Relaxed structures: InAlPAs

In InAlPAs, every P atom was replaced by N or Sb. Each began in the structure of InAlPAs, and the atoms and the lattice relaxed within its symmetry.

InAlPAs (P3m1), relaxed in r2SCAN0 (VASP):
{"group": "P3m1", "cell": {"a": 4.05, "c": 6.705}, "sites": [["Al", "1a", 0, 0, 0.4935], ["As", "1a", 0, 0, 0.8571], ["In", "1c", "2/3", "1/3", 0.0104], ["P", "1c", "2/3", "1/3", 0.39]]}

InAlPAs (P3m1), relaxed in optB88-vdW (CP2K):
{"group": "P3m1", "cell": {"a": 4.11, "c": 6.836}, "sites": [["Al", "1a", 0, 0, 0.4929], ["As", "1a", 0, 0, 0.8548], ["In", "1c", "2/3", "1/3", 0.0117], ["P", "1c", "2/3", "1/3", 0.3916]]}

InAlSbAs (P3m1), relaxed in LDA (Quantum ESPRESSO):
{"group": "P3m1", "cell": {"a": 4.276, "c": 7.019}, "sites": [["Al", "1a", 0, 0, 0.5141], ["As", "1a", 0, 0, 0.8629], ["In", "1c", "2/3", "1/3", 0.9884], ["Sb", "1c", "2/3", "1/3", 0.3856]]}

InAlSbAs (P3m1), relaxed in r2SCAN0 (VASP):
{"group": "P3m1", "cell": {"a": 4.301, "c": 7.067}, "sites": [["Al", "1a", 0, 0, 0.5152], ["As", "1a", 0, 0, 0.8623], ["In", "1c", "2/3", "1/3", 0.9879], ["Sb", "1c", "2/3", "1/3", 0.3856]]}

InAlSbAs (P3m1), relaxed in optB88-vdW (CP2K):
{"group": "P3m1", "cell": {"a": 4.386, "c": 7.211}, "sites": [["Al", "1a", 0, 0, 0.5147], ["As", "1a", 0, 0, 0.8601], ["In", "1c", "2/3", "1/3", 0.9885], ["Sb", "1c", "2/3", "1/3", 0.3877]]}
